Relaxed structures: Ti7Bi

In Ti7Bi, every Bi atom was replaced by As, Sb or Pb. Each began in the structure of Ti7Bi, and the atoms and the lattice relaxed within its symmetry.

Ti7As (I4/mmm), relaxed in PBEsol (VASP):
{"group": "I4/mmm", "cell": {"a": 3.859, "c": 17.212}, "sites": [["As", "2b", 0, 0, 0.5], ["Ti", "2a", 0, 0, 0], ["Ti", "4e", 0, 0, 0.255], ["Ti", "8g", 0, 0.5, 0.123]]}

Ti7Sb (I4/mmm), relaxed in PBEsol (VASP):
{"group": "I4/mmm", "cell": {"a": 3.999, "c": 17.033}, "sites": [["Sb", "2b", 0, 0, 0.5], ["Ti", "2a", 0, 0, 0], ["Ti", "4e", 0, 0, 0.2514], ["Ti", "8g", 0, 0.5, 0.1306]]}

Ti7Pb (I4/mmm), relaxed in PBEsol (VASP):
{"group": "I4/mmm", "cell": {"a": 4.026, "c": 17.14}, "sites": [["Pb", "2b", 0, 0, 0.5], ["Ti", "2a", 0, 0, 0], ["Ti", "4e", 0, 0, 0.2517], ["Ti", "8g", 0, 0.5, 0.1325]]}
